Sn2Ge2Hf3SiO16 (Pmm2)

Sn2Ge2Hf3SiO16 was modelled from SnGeSi2O8 (Imm2; itself made from SiO2 by substitution) by replacing 75% of the Si by Hf in an ordered pattern.

PBEsol: plane-wave DFT, gave the structure
HSE06: hybrid DFT, at the PBEsol geometry
SevenNet-l3i5: machine-learned potential, relaxed for itself

Computing times, on virtual CPUs of a shared Intel Xeon (Granite Rapids) server
Method | k-points | One run
PBEsol | 4×3×3 | 2.7 min on 1 CPU
r2SCAN | 4×3×3 | 76 s on 1 CPU
HSE06 | 2×2×2 | 5.5 min on 2 CPUs
SevenNet-l3i5 | n/a | 1.4 s on 1 CPU
One run is the wall time to compute the 24-atom cell from scratch, at fixed geometry with those k-points, plus any analysis of its bands, orbitals and charges, which differs between methods.

Method | Band gap (eV) | Formation energy (eV/atom) | Volume per atom (Å³) | Harmonic-mean electron mass (m_e)
PBEsol | 1.81 | −2.426 | 11.10 | 0.319
HSE06 | 3.62 | n/a | n/a | n/a
SevenNet-l3i5 | n/a | −2.365 | 11.38 | n/a

In PBEsol the gap is direct in this ordered cell; the valence edge is mainly O p.

At 0 K, SevenNet-l3i5 finds it unstable, with imaginary vibration at the zone centre (down to 28i cm⁻¹). Its PBEsol energy of mixing from SnGeSi2O8 and SnGeHf2O8 in the Imm2 structure is +34 meV/atom.

The crystal is orthorhombic (Pmm2). Its primitive cell in POSCAR format:
Sn2Ge2Hf3SiO16
1.0
0 0 -6.1677
0 6.5933 0
6.5495 0 0
O Hf Si Ge Sn
16 3 1 2 2
Direct
0.0139 0 0.6907
0.5206 0.5 0.188
0.7537 0.2071 0
0.2225 0.6869 0.5
0.0139 0 0.3093
0.5206 0.5 0.812
0.2225 0.3131 0.5
0.7537 0.7929 0
0.988 0.5 0.2072
0.4734 0 0.6854
0.252 0.1971 0
0.7811 0.6867 0.5
0.4734 0 0.3146
0.988 0.5 0.7928
0.7811 0.3133 0.5
0.252 0.8029 0
0.7491 0 0.5
0.2419 0.5 0
0.5015 0 0
0.9939 0.5 0.5
0.7575 0.5 0
0.2396 0 0.5
0.0039 0 0
0.5022 0.5 0.5